Relaxed structures: Li2Ba2Mg2O5

In Li2Ba2Mg2O5, every Ba atom was replaced by Ca, Sr or Pb. Each began in the structure of Li2Ba2Mg2O5, and the atoms and the lattice relaxed within its symmetry.

Li2Pb2Mg2O5 (P-3m1), held on the lattice of Li2Ba2Mg2O5, relaxed in PBE (VASP):
{"group": "P-3m1", "cell": {"a": 3.465, "c": 14.285}, "sites": [["Li", "2d", "1/3", "2/3", 0.5478], ["Mg", "2c", 0, 0, 0.3195], ["O", "1a", 0, 0, 0], ["O", "2d", "1/3", "2/3", 0.4043], ["O", "2d", "1/3", "2/3", 0.7598], ["Pb", "2d", "1/3", "2/3", 0.1175]]}
